Relaxed structures: InGaAs2

In InGaAs2, every As atom was replaced by N, P or Sb. Each began in the structure of InGaAs2, and the atoms and the lattice relaxed within its symmetry.

InGaP2 (P3m1), held on the lattice of InGaAs2, relaxed in PBE (Quantum ESPRESSO):
{"group": "P3m1", "cell": {"a": 4.212, "c": 6.953}, "sites": [["Ga", "1b", "1/3", "2/3", 0.002], ["In", "1c", "2/3", "1/3", 0.4992], ["P", "1b", "1/3", "2/3", 0.3598], ["P", "1c", "2/3", "1/3", 0.887]]}
